Relaxed structures: SnSeTe

In SnSeTe, one Sn atom in 8 was replaced by Sb or Bi. All runs used one cell of 24 atoms, in which the atoms and the lattice relaxed.

SnSeTe (Pnma), relaxed in r2SCAN:
{"group": "Pnma", "cell": {"a": 16.523, "b": 4.079, "c": 6.046}, "sites": [["Se", "4c", 0.2015, 0.25, 0.6803], ["Sn", "4c", 0.1871, 0.25, 0.129], ["Te", "4c", 0.0425, 0.75, 0.1267]]}

SnSeTe (Pnma), relaxed in PBEsol:
{"group": "Pnma", "cell": {"a": 15.904, "b": 4.025, "c": 5.846}, "sites": [["Se", "4c", 0.1944, 0.25, 0.6818], ["Sn", "4c", 0.1874, 0.25, 0.1551], ["Te", "4c", 0.0392, 0.75, 0.1444]]}

SnSeTe (Pnma), relaxed in HSE06:
{"group": "Pnma", "cell": {"a": 16.853, "b": 4.075, "c": 6.071}, "sites": [["Se", "4c", 0.2046, 0.25, 0.6873], ["Sn", "4c", 0.1882, 0.25, 0.1356], ["Te", "4c", 0.0412, 0.75, 0.1181]]}

SnSeTe (Pnma), relaxed in HSE12s:
{"group": "Pnma", "cell": {"a": 16.821, "b": 4.074, "c": 6.059}, "sites": [["Se", "4c", 0.2053, 0.25, 0.6887], ["Sn", "4c", 0.1879, 0.25, 0.136], ["Te", "4c", 0.0413, 0.75, 0.1178]]}

Sb substituting for Sn in SnSeTe (Pnma), 1 in 8, relaxed in r2SCAN:
24
Lattice="0.009 4.1242 5.9696 0.009 -4.1242 5.9696 16.3163 0 0.0253" pbc="T T T"
Se 13.064 -1.034 2.019
Te 8.878 -1.036 2.27
Sn 11.233 1.031 2.292
Sn 5.077 -1.028 3.687
Te 7.43 1.031 3.757
Se 3.216 1.031 3.912
Se 11.473 -3.093 5.002
Se 11.517 1.031 4.993
Te 15.592 -3.093 5.238
Te 15.565 1.031 5.219
Sn 13.344 -1.04 5.293
Sn 13.344 3.102 5.293
Sn 2.974 1.031 6.614
Sb 3.077 -3.093 6.677
Te 0.75 -1.058 6.772
Te 0.75 3.12 6.772
Se 4.887 -0.92 6.941
Se 4.887 2.982 6.941
Se 13.073 -1.029 7.988
Te 8.887 -1.026 8.24
Sn 11.239 1.031 8.272
Sn 5.086 -1.034 9.657
Te 7.458 1.031 9.739
Se 3.212 1.031 9.99

Sb substituting for Sn in SnSeTe (Pnma), 1 in 8, relaxed in PBEsol:
24
Lattice="0.0123 4.0545 5.775 0.0123 -4.0545 5.775 15.7157 0 0.0344" pbc="T T T"
Se 12.706 -1.015 1.939
Te 8.51 -1.012 2.094
Sn 10.831 1.014 2.059
Sn 4.892 -1.017 3.713
Se 2.989 1.014 3.819
Te 7.211 1.014 3.76
Se 10.92 -3.041 4.833
Se 10.961 1.014 4.822
Sn 12.834 -1.013 4.95
Te 15.055 1.014 4.918
Sn 12.834 3.041 4.95
Te 15.081 -3.041 4.986
Sb 2.961 -3.041 6.619
Sn 2.885 1.014 6.586
Te 0.655 -1.05 6.692
Se 4.843 -0.904 6.728
Se 4.843 2.931 6.728
Te 0.655 3.077 6.692
Se 12.719 -1.013 7.714
Te 8.522 -1.015 7.869
Sn 10.842 1.014 7.853
Sn 4.905 -1.011 9.488
Te 7.236 1.014 9.536
Se 2.994 1.014 9.665

Sb substituting for Sn in SnSeTe (Pnma), 1 in 8, relaxed in HSE06:
24
Lattice="0.0033 4.1312 6.0019 0.0033 -4.1312 6.0019 16.5016 0 0.0094" pbc="T T T"
Se 13.188 -1.034 2.014
Te 8.966 -1.035 2.328
Sn 11.397 1.033 2.298
Sn 5.096 -1.016 3.709
Te 7.538 1.033 3.712
Se 3.266 1.033 3.937
Se 11.669 -3.098 5.004
Se 11.709 1.033 5.001
Te 15.773 -3.098 5.312
Sn 13.5 -1.045 5.324
Te 15.746 1.033 5.31
Sn 13.5 3.11 5.324
Sn 2.992 1.033 6.637
Sb 3.1 -3.098 6.676
Te 0.748 -1.046 6.751
Te 0.748 3.112 6.751
Se 4.858 -0.977 6.985
Se 4.858 3.042 6.985
Se 13.191 -1.032 8.016
Te 8.97 -1.031 8.33
Sn 11.395 1.033 8.302
Sn 5.099 -1.05 9.711
Te 7.537 1.033 9.698
Se 3.255 1.033 10.042

Bi substituting for Sn in SnSeTe (Pnma), 1 in 8, relaxed in r2SCAN:
24
Lattice="0.0357 4.117 5.9828 0.0357 -4.117 5.9828 16.393 0 0.0987" pbc="T T T"
Se 13.142 -1.039 2.084
Te 8.939 -1.036 2.329
Sn 11.312 1.029 2.361
Sn 5.113 -1.052 3.664
Te 7.462 1.029 3.771
Se 3.258 1.029 3.924
Se 11.557 -3.088 5.081
Se 11.605 1.029 5.064
Te 15.64 1.029 5.25
Te 15.669 -3.088 5.361
Sn 13.445 -1.031 5.369
Sn 13.445 3.089 5.369
Bi 3.113 -3.088 6.74
Sn 2.998 1.029 6.665
Te 0.726 -1.057 6.847
Te 0.726 3.116 6.847
Se 4.978 -0.848 6.947
Se 4.978 2.906 6.947
Se 13.178 -1.019 8.067
Te 8.975 -1.022 8.312
Sn 11.343 1.029 8.372
Sn 5.149 -1.007 9.646
Te 7.548 1.029 9.815
Se 3.274 1.029 9.936

Bi substituting for Sn in SnSeTe (Pnma), 1 in 8, relaxed in PBEsol:
24
Lattice="0.0285 4.0559 5.8057 0.0285 -4.0559 5.8057 15.7973 0 0.0794" pbc="T T T"
Se 12.771 -1.022 1.984
Te 8.575 -1.016 2.146
Sn 10.9 1.014 2.12
Sn 4.94 -1.028 3.702
Te 7.249 1.014 3.772
Se 3.041 1.014 3.855
Se 10.993 -3.042 4.903
Se 11.042 1.014 4.887
Te 15.139 1.014 4.946
Sn 12.909 -1.011 5.022
Sn 12.909 3.039 5.022
Te 15.156 -3.042 5.119
Sn 2.914 1.014 6.645
Bi 2.993 -3.042 6.675
Te 0.617 -1.026 6.762
Se 4.913 -0.854 6.752
Se 4.913 2.882 6.752
Te 0.617 3.054 6.762
Se 12.8 -1.006 7.79
Te 8.603 -1.012 7.951
Sn 10.926 1.014 7.957
Sn 4.968 -1 9.507
Se 3.054 1.014 9.648
Te 7.309 1.014 9.612

Bi substituting for Sn in SnSeTe (Pnma), 1 in 8, relaxed in HSE06:
24
Lattice="0.0168 4.12 6.027 0.0168 -4.12 6.027 16.7265 0 0.0454" pbc="T T T"
Se 13.35 -1.029 2.052
Sn 11.552 1.03 2.333
Te 9.106 -1.038 2.375
Sn 5.2 -1.042 3.694
Te 7.631 1.03 3.703
Se 3.375 1.03 3.943
Se 11.835 -3.09 5.061
Se 11.857 1.03 5.051
Te 15.979 -3.09 5.339
Sn 13.654 -1.019 5.377
Te 15.952 1.03 5.415
Sn 13.654 3.079 5.377
Sn 3.055 1.03 6.699
Bi 3.243 -3.09 6.762
Te 0.657 -1.145 6.804
Te 0.657 3.205 6.804
Se 5.003 -0.856 7.002
Se 5.003 2.916 7.002
Se 13.367 -1.031 8.079
Te 9.123 -1.022 8.402
Sn 11.57 1.03 8.386
Sn 5.217 -1.018 9.721
Te 7.703 1.03 9.787
Se 3.378 1.03 10.024

Bi substituting for Sn in SnSeTe (Pnma), 1 in 8, relaxed in HSE12s:
24
Lattice="0.0206 4.1178 6.0111 0.0206 -4.1178 6.0111 16.6931 0 0.056" pbc="T T T"
Se 13.31 -1.029 2.024
Sn 11.52 1.029 2.311
Te 9.088 -1.038 2.367
Sn 5.203 -1.042 3.715
Te 7.617 1.029 3.698
Se 3.387 1.029 3.968
Se 11.828 -3.088 5.027
Se 11.853 1.029 5.017
Te 15.957 -3.088 5.336
Sn 13.641 -1.021 5.345
Sn 13.641 3.08 5.345
Te 15.926 1.029 5.39
Sn 3.04 1.029 6.712
Bi 3.224 -3.088 6.783
Te 0.66 -1.13 6.787
Te 0.66 3.189 6.787
Se 4.98 -0.852 7.019
Se 4.98 2.911 7.019
Se 13.331 -1.029 8.035
Sn 11.542 1.029 8.346
Te 9.108 -1.021 8.379
Sn 5.224 -1.017 9.726
Te 7.694 1.029 9.767
Se 3.396 1.029 10.036
